Relaxed structures: GaAlAsSb

Hydrostatic pressure was applied to GaAlAsSb. The atoms and the lattice relaxed at each pressure.

GaAlAsSb (Pmm2), relaxed in r2SCAN (VASP):
{"group": "Pmm2", "cell": {"a": 4.184, "b": 4.19, "c": 5.918}, "sites": [["Al", "1d", 0.5, 0.5, 0.5194], ["As", "1b", 0, 0.5, 0.749], ["Ga", "1a", 0, 0, 0.9825], ["Sb", "1c", 0.5, 0, 0.2491]]}

GaAlAsSb (Pmm2), relaxed in GAM (VASP):
{"group": "Pmm2", "cell": {"a": 4.277, "b": 4.283, "c": 6.05}, "sites": [["Al", "1d", 0.5, 0.5, 0.5177], ["As", "1b", 0, 0.5, 0.7463], ["Ga", "1a", 0, 0, 0.9838], ["Sb", "1c", 0.5, 0, 0.2522]]}

GaAlAsSb (Pmm2), relaxed in LDA (GPAW):
{"group": "Pmm2", "cell": {"a": 4.141, "b": 4.144, "c": 5.849}, "sites": [["Al", "1d", 0.5, 0.5, 0.5185], ["As", "1b", 0, 0.5, 0.7491], ["Ga", "1a", 0, 0, 0.9836], ["Sb", "1c", 0.5, 0, 0.2488]]}

GaAlAsSb (Pmm2), relaxed in PBEsol+D3 (SIESTA):
{"group": "Pmm2", "cell": {"a": 4.18, "b": 4.18, "c": 5.904}, "sites": [["Al", "1d", 0.5, 0.5, 0.4812], ["As", "1c", 0.5, 0, 0.251], ["Ga", "1a", 0, 0, 0.017], ["Sb", "1b", 0, 0.5, 0.7507]]}

GaAlAsSb (Pmm2), at 1.5 GPa, relaxed in r2SCAN (VASP):
{"group": "Pmm2", "cell": {"a": 4.154, "b": 4.157, "c": 5.873}, "sites": [["Al", "1d", 0.5, 0.5, 0.5198], ["As", "1b", 0, 0.5, 0.749], ["Ga", "1a", 0, 0, 0.9822], ["Sb", "1c", 0.5, 0, 0.249]]}

GaAlAsSb (Pmm2), at 1.5 GPa, relaxed in PBEsol (VASP):
{"group": "Pmm2", "cell": {"a": 4.145, "b": 4.148, "c": 5.86}, "sites": [["Al", "1d", 0.5, 0.5, 0.4803], ["As", "1c", 0.5, 0, 0.2504], ["Ga", "1a", 0, 0, 0.0177], ["Sb", "1b", 0, 0.5, 0.7517]]}

GaAlAsSb (Pmm2), at 1.5 GPa, relaxed in GAM (VASP):
{"group": "Pmm2", "cell": {"a": 4.236, "b": 4.24, "c": 5.991}, "sites": [["Al", "1d", 0.5, 0.5, 0.5181], ["As", "1b", 0, 0.5, 0.7464], ["Ga", "1a", 0, 0, 0.9835], ["Sb", "1c", 0.5, 0, 0.252]]}

GaAlAsSb (Pmm2), at 1.5 GPa, relaxed in LDA (GPAW):
{"group": "Pmm2", "cell": {"a": 4.112, "b": 4.112, "c": 5.806}, "sites": [["Al", "1d", 0.5, 0.5, 0.5188], ["As", "1b", 0, 0.5, 0.749], ["Ga", "1a", 0, 0, 0.9834], ["Sb", "1c", 0.5, 0, 0.2488]]}

GaAlAsSb (Pmm2), at 1.5 GPa, relaxed in PBEsol+D3 (SIESTA):
{"group": "Pmm2", "cell": {"a": 4.147, "b": 4.15, "c": 5.86}, "sites": [["Al", "1d", 0.5, 0.5, 0.4808], ["As", "1c", 0.5, 0, 0.251], ["Ga", "1a", 0, 0, 0.0174], ["Sb", "1b", 0, 0.5, 0.7508]]}

GaAlAsSb (Pmm2), at 3 GPa, relaxed in r2SCAN (VASP):
{"group": "Pmm2", "cell": {"a": 4.126, "b": 4.127, "c": 5.832}, "sites": [["Al", "1d", 0.5, 0.5, 0.4799], ["As", "1c", 0.5, 0, 0.251], ["Ga", "1a", 0, 0, 0.0179], ["Sb", "1b", 0, 0.5, 0.7512]]}

GaAlAsSb (Pmm2), at 3 GPa, relaxed in PBEsol (VASP):
{"group": "Pmm2", "cell": {"a": 4.115, "b": 4.12, "c": 5.818}, "sites": [["Al", "1d", 0.5, 0.5, 0.4799], ["As", "1c", 0.5, 0, 0.2503], ["Ga", "1a", 0, 0, 0.0179], ["Sb", "1b", 0, 0.5, 0.7518]]}

GaAlAsSb (Pmm2), at 3 GPa, relaxed in GAM (VASP):
{"group": "Pmm2", "cell": {"a": 4.201, "b": 4.202, "c": 5.941}, "sites": [["Al", "1d", 0.5, 0.5, 0.5186], ["As", "1b", 0, 0.5, 0.7465], ["Ga", "1a", 0, 0, 0.9831], ["Sb", "1c", 0.5, 0, 0.2518]]}

GaAlAsSb (Pmm2), at 3 GPa, relaxed in LDA (GPAW):
{"group": "Pmm2", "cell": {"a": 4.084, "b": 4.086, "c": 5.767}, "sites": [["Al", "1d", 0.5, 0.5, 0.4809], ["As", "1c", 0.5, 0, 0.2511], ["Ga", "1a", 0, 0, 0.0168], ["Sb", "1b", 0, 0.5, 0.7512]]}

GaAlAsSb (Pmm2), at 3 GPa, relaxed in PBEsol+D3 (SIESTA):
{"group": "Pmm2", "cell": {"a": 4.117, "b": 4.122, "c": 5.818}, "sites": [["Al", "1d", 0.5, 0.5, 0.4805], ["As", "1c", 0.5, 0, 0.251], ["Ga", "1a", 0, 0, 0.0176], ["Sb", "1b", 0, 0.5, 0.7509]]}

GaAlAsSb (Pmm2), at 4.5 GPa, relaxed in r2SCAN (VASP):
{"group": "Pmm2", "cell": {"a": 4.1, "b": 4.103, "c": 5.796}, "sites": [["Al", "1d", 0.5, 0.5, 0.4796], ["As", "1c", 0.5, 0, 0.251], ["Ga", "1a", 0, 0, 0.0181], ["Sb", "1b", 0, 0.5, 0.7512]]}

GaAlAsSb (Pmm2), at 4.5 GPa, relaxed in PBEsol (VASP):
{"group": "Pmm2", "cell": {"a": 4.087, "b": 4.095, "c": 5.78}, "sites": [["Al", "1d", 0.5, 0.5, 0.4796], ["As", "1c", 0.5, 0, 0.2504], ["Ga", "1a", 0, 0, 0.0182], ["Sb", "1b", 0, 0.5, 0.7518]]}

GaAlAsSb (Pmm2), at 4.5 GPa, relaxed in GAM (VASP):
{"group": "Pmm2", "cell": {"a": 4.167, "b": 4.169, "c": 5.896}, "sites": [["Al", "1d", 0.5, 0.5, 0.4811], ["As", "1c", 0.5, 0, 0.2535], ["Ga", "1a", 0, 0, 0.0171], ["Sb", "1b", 0, 0.5, 0.7483]]}

GaAlAsSb (Pmm2), at 4.5 GPa, relaxed in LDA (GPAW):
{"group": "Pmm2", "cell": {"a": 4.059, "b": 4.062, "c": 5.731}, "sites": [["Al", "1d", 0.5, 0.5, 0.4806], ["As", "1c", 0.5, 0, 0.2512], ["Ga", "1a", 0, 0, 0.017], ["Sb", "1b", 0, 0.5, 0.7512]]}

GaAlAsSb (Pmm2), at 4.5 GPa, relaxed in PBEsol+D3 (SIESTA):
{"group": "Pmm2", "cell": {"a": 4.09, "b": 4.097, "c": 5.783}, "sites": [["Al", "1d", 0.5, 0.5, 0.4802], ["As", "1c", 0.5, 0, 0.251], ["Ga", "1a", 0, 0, 0.0178], ["Sb", "1b", 0, 0.5, 0.7509]]}
